Relaxed structures: CuInSe2

In CuInSe2, every In atom was replaced by Al or Ga. Each began in the structure of CuInSe2, and the atoms and the lattice relaxed within its symmetry.

CuAlSe2 (I-42d), relaxed in PBEsol (GPAW):
{"group": "I-42d", "cell": {"a": 5.569, "c": 11.047}, "sites": [["Al", "4b", 0, 0, 0.5], ["Cu", "4a", 0, 0, 0], ["Se", "8d", 0.248, 0.25, 0.125]]}
